Relaxed structures: Ga2Al4P3Sb3

One point defect at a time was put into Ga2Al4P3Sb3: Al-on-Sb antisite (next to 4 Al); P interstitial; Cu interstitial. The perfect cell has 48 atoms. Its lattice was held, and the atoms relaxed.

Ga2Al4P3Sb3 (Pm), relaxed in r2SCAN:
{"group": "Pm", "cell": {"a": 7.125, "b": 4.113, "c": 10.079, "beta": 90.02}, "sites": [["Al", "1a", 0.0237, 0, 0.015], ["Al", "1a", 0.3295, 0, 0.6401], ["Al", "1b", 0.1673, 0.5, 0.3335], ["Al", "1b", 0.8358, 0.5, 0.6522], ["Ga", "1a", 0.6665, 0, 0.3493], ["Ga", "1b", 0.4781, 0.5, 0.0064], ["P", "1a", 0.3293, 0, 0.4058], ["P", "1b", 0.1663, 0.5, 0.094], ["P", "1b", 0.837, 0.5, 0.4163], ["Sb", "1a", 0.0042, 0, 0.7531], ["Sb", "1a", 0.6674, 0, 0.0907], ["Sb", "1b", 0.4949, 0.5, 0.7437]]}

Ga2Al4P3Sb3 (Pm), relaxed in PBEsol:
{"group": "Pm", "cell": {"a": 7.098, "b": 4.102, "c": 10.049, "beta": 90.09}, "sites": [["Al", "1a", 0.0244, 0, 0.0154], ["Al", "1a", 0.329, 0, 0.6393], ["Al", "1b", 0.1671, 0.5, 0.3339], ["Al", "1b", 0.8356, 0.5, 0.6521], ["Ga", "1a", 0.6668, 0, 0.3496], ["Ga", "1b", 0.4778, 0.5, 0.0065], ["P", "1a", 0.3299, 0, 0.4047], ["P", "1b", 0.1665, 0.5, 0.0943], ["P", "1b", 0.8367, 0.5, 0.4158], ["Sb", "1a", 0.0042, 0, 0.7537], ["Sb", "1a", 0.6677, 0, 0.0906], ["Sb", "1b", 0.4943, 0.5, 0.744]]}

A neutral Al-on-Sb antisite (next to 4 Al) in Ga2Al4P3Sb3 (Pm), 48-atom cell, relaxed in r2SCAN:
48
Lattice="7.1245 8.2267 -0.0013 7.1245 -8.2267 -0.0013 -7.1228 0 -10.078" pbc="T T T"
Al 0.045 0 -7.785
Sb -0.018 -4.115 -7.58
Sb 7.085 0 -7.575
Sb -0.018 4.115 -7.58
Sb -3.397 -2.003 -7.518
Sb 3.457 -2.033 -7.481
Sb -3.397 2.003 -7.518
Sb 3.457 2.033 -7.481
Al 1.259 -6.187 -6.592
Al 1.259 6.187 -6.592
Al 4.756 -4.077 -6.468
Al 0.993 -1.953 -6.49
Al 4.738 0 -6.457
Al 0.993 1.953 -6.49
Al 4.756 4.077 -6.468
Al -2.08 0 -6.379
P 8.306 -2.057 -4.221
P 8.306 2.057 -4.221
P 4.773 -4.121 -4.108
P 1.15 -2.064 -4.134
P 4.769 0 -4.099
P 1.15 2.064 -4.134
P 4.773 4.121 -4.108
P -2.318 0 -4.049
Ga 2.382 -4.121 -3.511
Ga 2.368 0 -3.496
Ga 9.516 0 -3.541
Ga 2.382 4.121 -3.511
Al 5.933 -2.067 -3.404
Al 5.933 2.067 -3.404
Al 5.931 -6.164 -3.319
Al 5.931 6.164 -3.319
P 5.95 -2.072 -1.013
P 5.95 2.072 -1.013
P 5.919 -6.166 -0.908
Sb 9.494 -4.114 -0.903
Sb 2.376 0 -0.894
Sb 9.472 0 -0.948
Sb 9.494 4.114 -0.903
P 5.919 6.166 -0.908
Al 6.951 -4.102 -0.155
Al 6.919 0 -0.189
Al 6.951 4.102 -0.155
Ga 3.752 -2.059 -0.097
Ga 10.809 -2.04 -0.053
Al 14.078 0 -0.142
Ga 10.809 2.04 -0.053
Ga 3.752 2.059 -0.097

A neutral Al-on-Sb antisite (next to 4 Al) in Ga2Al4P3Sb3 (Pm), 48-atom cell, relaxed in PBEsol:
48
Lattice="7.0983 8.204 -0.0054 7.0983 -8.204 -0.0054 -7.0907 0 -10.0438" pbc="T T T"
Al 0.454 0 -7.882
Sb -0.057 -4.198 -7.557
Sb -0.057 4.198 -7.557
Sb -3.289 -1.922 -7.467
Sb 7.018 0 -7.545
Sb -3.289 1.922 -7.467
Sb 3.289 -2 -7.445
Sb 3.289 2 -7.445
Al 1.314 -6.212 -6.579
Al 1.314 6.212 -6.579
Al 4.678 -4.038 -6.455
Al 4.678 4.038 -6.455
Al 0.791 -2.015 -6.395
Al -1.696 0 -6.408
Al 4.659 0 -6.431
Al 0.791 2.015 -6.395
P 8.293 -2.047 -4.217
P 8.293 2.047 -4.217
P 4.755 -4.104 -4.094
P 1.134 -2.073 -4.068
P -2.236 0 -4.098
P 4.742 0 -4.078
P 1.134 2.073 -4.068
P 4.755 4.104 -4.094
Ga 9.537 0 -3.644
Ga 2.38 -4.122 -3.506
Ga 2.347 0 -3.494
Ga 2.38 4.122 -3.506
Al 5.92 -2.055 -3.411
Al 5.92 2.055 -3.411
Al 5.901 -6.144 -3.29
Al 5.901 6.144 -3.29
P 5.925 -2.064 -1.016
Sb 9.472 0 -1.047
P 5.925 2.064 -1.016
P 5.867 -6.148 -0.884
Sb 9.454 -4.115 -0.899
Sb 2.358 0 -0.89
Sb 9.454 4.115 -0.899
P 5.867 6.148 -0.884
Al 6.93 0 -0.273
Al 6.915 -4.093 -0.159
Al 6.915 4.093 -0.159
Ga 3.74 -2.046 -0.071
Al 14.01 0 -0.143
Ga 3.74 2.046 -0.071
Ga 10.734 -2.03 -0.045
Ga 10.734 2.03 -0.045

A neutral P interstitial in Ga2Al4P3Sb3 (Pm), 48-atom cell, relaxed in r2SCAN:
49
Lattice="7.1245 8.2267 -0.0013 7.1245 -8.2267 -0.0013 -7.1228 0 -10.078" pbc="T T T"
Ga 3.491 -1.997 -10.036
Sb -0.043 -4.102 -7.59
Sb -0.042 0.014 -7.602
Sb 7.089 0.02 -7.57
Sb -0.032 4.091 -7.567
Sb 3.558 -6.157 -7.528
Sb -3.525 -2.049 -7.499
Sb 3.604 2.062 -7.506
Sb 3.6 -2.051 -7.447
Al 1.171 -2.043 -6.59
Al 1.172 6.175 -6.575
Al 1.156 -6.151 -6.524
Al -2.364 0.032 -6.457
Al 1.181 2.045 -6.532
Al 4.766 -4.137 -6.437
Al 4.775 0.019 -6.415
Al 4.772 4.124 -6.417
P 1.19 -2.026 -4.264
P 8.28 -2.044 -4.202
P 1.174 2.057 -4.171
P 8.28 2.076 -4.164
P 4.77 -4.106 -4.09
P -2.335 0.014 -4.12
P 4.771 0.008 -4.071
P 4.765 4.127 -4.063
Ga 2.361 -4.08 -3.503
Ga 2.367 -0.01 -3.524
Ga 9.521 0.011 -3.517
Ga 2.368 4.134 -3.531
Al 5.934 -6.157 -3.382
Al 5.926 -2.053 -3.373
Al 5.923 2.066 -3.355
Al 6 6.149 -3.338
P 7.076 5.567 -1.275
P 5.993 -6.008 -0.978
P 5.894 -2.057 -0.963
P 5.811 1.883 -0.959
P 5.415 6.909 -1.012
Sb 9.487 -4.104 -0.924
Sb 2.279 -0.064 -0.914
Sb 9.379 0.069 -0.906
Sb 9.582 3.988 -0.881
Al 6.96 -4.021 -0.154
Al 6.867 -0.051 -0.156
Al 6.902 -7.991 -0.119
Ga 3.677 -2.094 -0.062
Ga 3.615 2.002 -0.088
Ga 10.956 1.988 -0.068
Al 7.069 3.641 -0.075

A neutral P interstitial in Ga2Al4P3Sb3 (Pm), 48-atom cell, relaxed in PBEsol:
49
Lattice="7.0983 8.204 -0.0054 7.0983 -8.204 -0.0054 -7.0907 0 -10.0438" pbc="T T T"
Ga 3.421 -2.013 -9.962
Sb -0.038 -4.107 -7.582
Sb -0.024 0.002 -7.597
Sb 7.065 -0.028 -7.593
Sb 3.547 -6.128 -7.536
Sb -3.491 -2.039 -7.498
Sb 3.611 2.065 -7.504
Sb -0.015 4.059 -7.532
Sb 3.602 -2.054 -7.397
Al 1.164 -2.051 -6.55
Al 1.141 -6.167 -6.522
Al 1.196 2.021 -6.496
Al 1.184 6.145 -6.539
Al 4.763 -4.139 -6.387
Al 4.771 0.033 -6.383
Al -2.348 0.053 -6.442
Al 4.762 4.126 -6.376
P 1.188 -2.024 -4.228
P 8.271 -2.037 -4.179
P 8.269 2.058 -4.164
P -2.301 0.008 -4.115
P 1.189 2.047 -4.142
P 4.754 -4.1 -4.049
P 4.766 0.011 -4.045
P 4.762 4.118 -4.025
Ga 2.35 -4.071 -3.495
Ga 2.373 -0.014 -3.512
Ga 9.517 0.007 -3.513
Ga 2.37 4.124 -3.522
Al 5.922 -6.15 -3.371
Al 5.919 -2.049 -3.371
Al 5.925 2.063 -3.355
Al 5.988 6.128 -3.3
P 7.057 5.711 -1.184
P 12.312 -1.268 -1.111
P 5.996 -6.047 -0.975
P 5.866 -2.043 -0.97
P 5.805 1.935 -0.966
Sb 9.418 -4.098 -0.927
Sb 2.286 -0.039 -0.91
Sb 9.328 0.073 -0.907
Sb 9.546 3.965 -0.891
Al 6.9 -4.027 -0.175
Al 6.82 -0.025 -0.176
Al 13.957 0.096 -0.184
Ga 3.653 -2.088 -0.093
Ga 3.618 2.022 -0.113
Ga 10.935 1.965 -0.102
Al 7.042 3.714 -0.087

A neutral Cu interstitial in Ga2Al4P3Sb3 (Pm), 48-atom cell, relaxed in r2SCAN:
49
Lattice="7.1245 8.2267 -0.0013 7.1245 -8.2267 -0.0013 -7.1228 0 -10.078" pbc="T T T"
Sb 0.004 -4.064 -7.614
Sb 0.039 -0.024 -7.633
Sb 7.128 0.035 -7.615
Sb 0.039 4.221 -7.633
Sb 3.514 -6.128 -7.538
Sb -3.521 -2.05 -7.527
Sb 3.604 -1.98 -7.528
Sb 3.681 2.099 -7.541
Cu -1.155 2.099 -6.834
Al 1.293 2.099 -6.576
Al 1.113 -6.128 -6.508
Al 1.209 -2.058 -6.51
Al 1.209 6.255 -6.51
Al 4.76 -4.011 -6.449
Al -2.365 -0.018 -6.448
Al 4.822 0.041 -6.447
Al 4.822 4.157 -6.447
P 1.179 -2.014 -4.161
P 8.303 -2.016 -4.163
P 1.209 2.099 -4.206
P 8.301 2.099 -4.16
P 4.797 -4.056 -4.097
P -2.328 0.026 -4.096
P 4.812 0.045 -4.095
P 4.812 4.153 -4.095
Ga 2.41 0.044 -3.559
Ga 2.41 4.154 -3.559
Ga 2.396 -4.067 -3.547
Ga 9.52 0.038 -3.548
Al 5.963 -6.128 -3.434
Al 5.947 -2.009 -3.373
Al 5.952 2.099 -3.37
Al 5.947 6.207 -3.373
P 5.972 -6.128 -0.999
P 5.959 -2.019 -0.962
P 5.954 2.099 -0.951
P 5.959 6.217 -0.962
Sb 9.514 -4.065 -0.949
Sb 2.39 0.035 -0.948
Sb 9.521 0.047 -0.941
Sb 9.521 4.15 -0.941
Al 6.982 -8.179 -0.186
Al 6.982 -4.077 -0.186
Al 6.982 0.036 -0.204
Al 6.982 4.161 -0.204
Ga 3.734 -2.016 -0.101
Ga 10.859 -2.013 -0.102
Ga 3.72 2.099 -0.116
Ga 10.88 2.099 -0.115

A neutral Cu interstitial in Ga2Al4P3Sb3 (Pm), 48-atom cell, relaxed in PBEsol:
49
Lattice="7.0983 8.204 -0.0054 7.0983 -8.204 -0.0054 -7.0907 0 -10.0438" pbc="T T T"
Sb 0.018 -4.051 -7.607
Sb 0.031 -0.01 -7.602
Sb 7.116 0.033 -7.612
Sb 0.031 4.195 -7.602
Sb 3.519 -6.111 -7.506
Sb -3.509 -2.062 -7.517
Sb 3.589 -1.957 -7.522
Sb 3.702 2.093 -7.543
Cu -1.141 2.093 -6.661
Al 1.32 2.093 -6.577
Al 1.115 -6.111 -6.489
Al 1.204 -2.044 -6.492
Al 1.204 6.23 -6.492
Al 4.732 -3.983 -6.429
Al -2.366 -0.035 -6.424
Al 4.823 0.041 -6.426
Al 4.823 4.145 -6.426
P 1.214 2.093 -4.207
P 4.769 -4.037 -4.079
P 1.179 -2.006 -4.142
P 8.277 -2.012 -4.148
P -2.329 0.019 -4.074
P 4.794 0.046 -4.077
P 8.274 2.093 -4.145
P 4.794 4.14 -4.077
Ga 2.404 0.046 -3.555
Ga 2.404 4.14 -3.555
Al 5.942 -6.111 -3.469
Ga 2.382 -4.055 -3.538
Ga 9.48 0.036 -3.544
Al 5.928 -2.002 -3.369
Al 5.933 2.093 -3.366
Al 5.928 6.187 -3.369
P 5.955 -6.111 -1.032
Sb 9.48 -4.058 -0.954
P 5.939 -2.012 -0.965
P 5.93 2.093 -0.953
P 5.939 6.197 -0.965
Sb 2.382 0.04 -0.948
Sb 9.479 0.049 -0.942
Sb 9.479 4.137 -0.942
Al 6.951 -8.153 -0.203
Al 6.951 -4.07 -0.203
Al 6.947 0.04 -0.199
Al 6.947 4.145 -0.199
Ga 3.721 -2.011 -0.113
Ga 10.82 -2.007 -0.118
Ga 3.712 2.093 -0.104
Ga 10.852 2.093 -0.141
